AuNCO (Cmcm)

This crystal was built from AgNCO (Cmcm) by replacing Ag by Au.

How was it computed?
The geometry is from r2SCAN+D3(BJ) (our DFT code, 500 eV cutoff) under symmetry constraints. Single-point runs followed with G0W0@PBE (VASP).

Computing times, on virtual CPUs of a shared AMD EPYC server
Method | k-points | One run
r2SCAN+D3(BJ) (our DFT code) | 7×7×4 | 30 s on 1 CPU
r2SCAN+D3(BJ) (VASP) | 7×7×4 | not given
r2SCAN+D4 (our DFT code) | 7×7×4 | 17 s on 1 CPU
HLE17 (VASP) | 7×7×4 | not given
PBE0 (Quantum ESPRESSO) | 4×4×2 | not given
HSE06+D3(BJ) (our DFT code) | 5×5×3 | 53 s on 1 CPU
G0W0@PBE (VASP) | 4×4×2 | not given
evGW0@PBEsol (VASP) | 4×4×2 | not given
One run is the wall time to compute the 8-atom cell from scratch, at fixed geometry with those k-points, plus any analysis of its bands, orbitals and charges, which differs between methods. Semilocal runs correct the energies, forces and stresses of HSE06+D3(BJ) (our DFT code) for a coarse k-mesh, and a single run's time leaves them out.

An atom moved by 1.0 Å as the cell relaxed, so its bonds may not be those that it was built with. The cell's proportions changed by 39% as it relaxed. The G0W0@PBE gap is rough, as its basis and k-mesh aren't fully converged. The formation energy's elemental references include diamond-cubic C.

Where are the atoms?
The crystal is orthorhombic (Cmcm). Its primitive cell in extended XYZ format, in Å:
8
Lattice="1.6145 -6.7626 0 1.6145 6.7626 0 0 0 5.5877" pbc="T T T"
C 1.614 -5.261 1.397
C 1.614 5.261 4.191
N 1.614 -4.075 1.397
N 1.614 4.075 4.191
O 1.614 -2.88 1.397
O 1.614 2.88 4.191
Au 0 0 0
Au 0 0 2.794

What is known of its stability?
At 0 K, r2SCAN+D3(BJ) finds no imaginary vibration at the zone centre, though rVV10 in the program VASP finds it unstable against strain. In r2SCAN+D3(BJ) it is unstable against its elements.

What does the calculation predict?
Property | r2SCAN+D3(BJ) | G0W0@PBE
Band gap (eV) | 1.39 | 2.03
Formation energy (eV/atom) | 0.389 | n/a
Volume per atom (Å³) | 15.25 | n/a
Harmonic-mean electron mass (m_e) | 0.788 | n/a

In r2SCAN+D3(BJ) the gap is indirect; the valence edge is mainly Au d and O p; the conduction edge is mainly Au s, N p and O p. The self-consistent evGW0@PBEsol in the program VASP gives a band gap of 2.10 eV. Local-orbital PBEsol+D3(BJ) in the program SIESTA disagrees on the harmonic-mean electron mass, giving 1.550 m_e. HLE17 in the program VASP disagrees on the harmonic-mean electron mass, giving 1.221 m_e. LDA+U in our DFT code has no result, as it relaxes the parent to another structure. The machine-learned potential SevenNet-0+D3(BJ) has no result, as it relaxes the parent to another structure.